Tetragonal Cs3Au2Cl3IBr from first principles

This crystal was derived from Cs3Ag2Cl3Br2 (I4/mmm) by replacing 50% of the Br by I in an ordered pattern, then replacing Ag by Au.

How was it computed?
We optimised the atoms and lattice with plane-wave HSE06 in VASP, keeping the symmetry. We then ran SCAN+rVV10 (VASP) on the result. For comparison we relaxed it with r2SCAN (VASP) and the machine-learned potential PET-MAD-S 1.6.

Computing times, on virtual CPUs of a shared Intel Xeon server
Method | k-points | One run
HSE06 (VASP) | 3×3×3 | 4.7 min on 12 CPUs
r2SCAN (VASP) | 5×5×5 | 4.2 min on 6 CPUs
SCAN+rVV10 (VASP) | 5×5×5 | 11 min on 2 CPUs
r2SCAN+D4 (VASP) | 5×5×5 | 17 min on 2 CPUs
B1WC (VASP) | 3×3×3 | 1.8 min on 16 CPUs
PET-MAD-S 1.6 | n/a | under 1 s on 1 CPU
One run is the wall time to compute the 10-atom cell from scratch, at fixed geometry with those k-points, plus any analysis of its bands, orbitals and charges, which differs between methods. Semilocal runs correct the energies, forces and stresses of HSE06 (VASP) for a coarse k-mesh, and a single run's time leaves them out.

A machine-learned potential finds that this structure, once disturbed, distorts and gains at least 91 meV per atom. Spin-orbit coupling is left out of the properties listed below, though the crystal holds I. The formation energy's elemental references include the Br2 molecule and the I2 molecule. SCAN+rVV10 is the meta-GGA SCAN with nonlocal correlation for dispersion forces. SCAN+rVV10 typically makes a semiconductor's gap 0.8 eV too narrow. The HSE06 k-mesh is coarse, which can put its gap about 0.05 eV off.

Where are the atoms?
The crystal is tetragonal, I-4m2 (No. 119), with a = 5.292 Å, c = 27.875 Å. Its sites are Cl 2b (0, 0, 1/2), 4e (0, 0, 0.1195); I 2d (1/2, 0, 1/4); Br 2c (0, 1/2, 1/4); Au 4e (0, 0, 0.2090); Cs 2a (0, 0, 0), 4e (0, 0, 0.3660).

What is known of its stability?
At 0 K, PET-MAD-S 1.6 finds it unstable, with imaginary vibration at the zone centre (down to 47i cm⁻¹).

What does the calculation predict?
Band gap (eV): HSE06 gives 1.49, r2SCAN gives 0.86, SCAN+rVV10 gives 0.57
Formation energy (eV/atom): HSE06 gives −1.210, r2SCAN gives −1.296, PET-MAD-S 1.6 gives −1.309
Volume per atom (Å³): HSE06 gives 39.03, r2SCAN gives 38.52, PET-MAD-S 1.6 gives 39.16
Harmonic-mean electron mass (m_e): r2SCAN gives 0.235
Harmonic-mean hole mass (m_e): r2SCAN gives 0.83

In HSE06 the gap is indirect.